Relaxed structures: Sc5Ru4Au

Films of Sc5Ru4Au with (110) faces were cut to different thicknesses. Each has the bulk's composition, and bare surfaces. Indices refer to the conventional cell of the ordered crystal (P4/mmm). The in-plane lattice was held at the bulk's, and all atoms relaxed.

Sc5Ru4Au (P4/mmm), relaxed in PBEsol:
{"group": "P4/mmm", "cell": {"a": 3.204, "c": 16.006}, "sites": [["Au", "1d", 0.5, 0.5, 0.5], ["Ru", "2h", 0.5, 0.5, 0.0988], ["Ru", "2h", 0.5, 0.5, 0.2979], ["Sc", "1a", 0, 0, 0], ["Sc", "2g", 0, 0, 0.1939], ["Sc", "2g", 0, 0, 0.3867]]}

The (110) surface of Sc5Ru4Au (P4/mmm), 4.5 Å film, relaxed in r2SCAN:
20
Lattice="16.1405 0 0 0 4.5713 0 0 0 15.2657" pbc="T T F"
Sc 0 2.286 5.929
Sc 6.333 2.286 6.44
Sc 9.808 2.286 6.44
Sc 3.377 2.286 6.485
Sc 12.764 2.286 6.485
Au 8.07 0 6.565
Ru 4.905 0 6.667
Ru 11.235 0 6.667
Ru 1.282 0 7.126
Ru 14.858 0 7.126
Ru 1.282 2.286 8.14
Ru 14.858 2.286 8.14
Ru 4.905 2.286 8.599
Ru 11.235 2.286 8.599
Au 8.07 2.286 8.7
Sc 3.377 0 8.781
Sc 6.333 0 8.826
Sc 9.808 0 8.826
Sc 12.764 0 8.781
Sc 0 0 9.337

The (110) surface of Sc5Ru4Au (P4/mmm), 4.5 Å film, relaxed in PBEsol:
20
Lattice="16.0059 0 0 0 4.5314 0 0 0 15.2657" pbc="T T F"
Sc 0 2.266 5.932
Sc 6.273 2.266 6.439
Sc 9.733 2.266 6.439
Sc 3.324 2.266 6.48
Sc 12.682 2.266 6.48
Au 8.003 0 6.596
Ru 4.846 0 6.689
Ru 11.16 0 6.689
Ru 1.273 0 7.106
Ru 14.733 0 7.106
Ru 1.273 2.266 8.16
Ru 14.733 2.266 8.16
Ru 4.846 2.266 8.577
Ru 11.16 2.266 8.577
Au 8.003 2.266 8.67
Sc 3.324 0 8.785
Sc 6.273 0 8.826
Sc 9.733 0 8.826
Sc 12.682 0 8.785
Sc 0 0 9.334

The (110) surface of Sc5Ru4Au (P4/mmm), 6.8 Å film, relaxed in r2SCAN:
30
Lattice="16.1405 0 0 0 4.5713 0 0 0 17.5314" pbc="T T F"
Sc 6.275 2.286 6.425
Sc 9.866 2.286 6.425
Au 8.07 0 6.51
Sc 3.172 2.286 6.54
Sc 12.969 2.286 6.54
Ru 1.607 0 6.596
Ru 4.799 0 6.612
Ru 11.342 0 6.612
Ru 14.534 0 6.596
Sc 0 2.286 6.557
Sc 0 0 8.766
Sc 3.189 0 8.766
Sc 6.299 0 8.766
Sc 9.842 0 8.766
Sc 12.952 0 8.766
Ru 1.609 2.286 8.766
Ru 4.859 2.286 8.766
Au 8.07 2.286 8.766
Ru 11.282 2.286 8.766
Ru 14.532 2.286 8.766
Ru 1.607 0 10.935
Ru 4.799 0 10.919
Ru 11.342 0 10.919
Ru 14.534 0 10.935
Au 8.07 0 11.022
Sc 0 2.286 10.974
Sc 3.172 2.286 10.992
Sc 12.969 2.286 10.992
Sc 6.275 2.286 11.106
Sc 9.866 2.286 11.106

The (110) surface of Sc5Ru4Au (P4/mmm), 6.8 Å film, relaxed in PBEsol:
30
Lattice="16.0059 0 0 0 4.5314 0 0 0 17.5314" pbc="T T F"
Sc 6.217 2.266 6.436
Sc 9.789 2.266 6.436
Au 8.003 0 6.531
Sc 3.134 2.266 6.546
Sc 12.871 2.266 6.546
Ru 1.584 0 6.631
Ru 4.752 0 6.641
Ru 11.254 0 6.641
Ru 14.422 0 6.631
Sc 0 2.266 6.556
Sc 0 0 8.766
Sc 3.167 0 8.766
Sc 6.254 0 8.766
Sc 9.751 0 8.766
Sc 12.839 0 8.766
Ru 1.595 2.266 8.766
Ru 4.822 2.266 8.766
Au 8.003 2.266 8.766
Ru 11.184 2.266 8.766
Ru 14.41 2.266 8.766
Ru 1.584 0 10.9
Ru 4.752 0 10.89
Ru 11.254 0 10.89
Ru 14.422 0 10.9
Au 8.003 0 11.001
Sc 0 2.266 10.975
Sc 3.134 2.266 10.985
Sc 12.871 2.266 10.985
Sc 6.217 2.266 11.096
Sc 9.789 2.266 11.096

The (110) surface of Sc5Ru4Au (P4/mmm), 9.1 Å film, relaxed in r2SCAN:
40
Lattice="16.1405 0 0 0 4.5713 0 0 0 19.7971" pbc="T T F"
Sc 6.288 2.286 6.385
Sc 9.852 2.286 6.385
Au 8.07 0 6.459
Ru 1.598 0 6.604
Ru 4.798 0 6.592
Ru 11.343 0 6.592
Ru 14.543 0 6.604
Sc 0 2.286 6.607
Sc 3.186 2.286 6.576
Sc 12.954 2.286 6.576
Sc 6.308 0 8.723
Sc 9.832 0 8.723
Ru 4.865 2.286 8.735
Au 8.07 2.286 8.69
Ru 11.275 2.286 8.735
Sc 0 0 8.779
Sc 3.196 0 8.778
Sc 12.945 0 8.778
Ru 1.614 2.286 8.766
Ru 14.527 2.286 8.766
Ru 1.614 0 11.031
Ru 14.527 0 11.031
Sc 0 2.286 11.018
Sc 3.196 2.286 11.019
Sc 12.945 2.286 11.019
Ru 4.865 0 11.063
Au 8.07 0 11.107
Ru 11.275 0 11.063
Sc 6.308 2.286 11.074
Sc 9.832 2.286 11.074
Sc 0 0 13.19
Sc 3.186 0 13.221
Sc 12.954 0 13.221
Ru 1.598 2.286 13.193
Ru 4.798 2.286 13.205
Ru 11.343 2.286 13.205
Ru 14.543 2.286 13.193
Au 8.07 2.286 13.338
Sc 6.288 0 13.412
Sc 9.852 0 13.412

The (110) surface of Sc5Ru4Au (P4/mmm), 9.1 Å film, relaxed in PBEsol:
40
Lattice="16.0059 0 0 0 4.5314 0 0 0 19.7971" pbc="T T F"
Sc 6.227 2.266 6.401
Sc 9.779 2.266 6.401
Au 8.003 0 6.5
Ru 4.754 0 6.634
Ru 11.252 0 6.634
Sc 0 2.266 6.614
Sc 3.15 2.266 6.589
Sc 12.856 2.266 6.589
Ru 1.575 0 6.653
Ru 14.431 0 6.653
Sc 6.258 0 8.738
Sc 9.748 0 8.738
Ru 4.822 2.266 8.737
Au 8.003 2.266 8.689
Ru 11.183 2.266 8.737
Sc 0 0 8.794
Sc 3.17 0 8.791
Sc 12.836 0 8.791
Ru 1.599 2.266 8.766
Ru 14.407 2.266 8.766
Ru 1.599 0 11.031
Ru 14.407 0 11.031
Sc 0 2.266 11.003
Sc 3.17 2.266 11.006
Sc 12.836 2.266 11.006
Ru 4.822 0 11.061
Au 8.003 0 11.108
Ru 11.183 0 11.061
Sc 6.258 2.266 11.059
Sc 9.748 2.266 11.059
Ru 1.575 2.266 13.144
Ru 14.431 2.266 13.144
Sc 0 0 13.183
Sc 3.15 0 13.208
Sc 12.856 0 13.208
Ru 4.754 2.266 13.163
Ru 11.252 2.266 13.163
Au 8.003 2.266 13.297
Sc 6.227 0 13.396
Sc 9.779 0 13.396
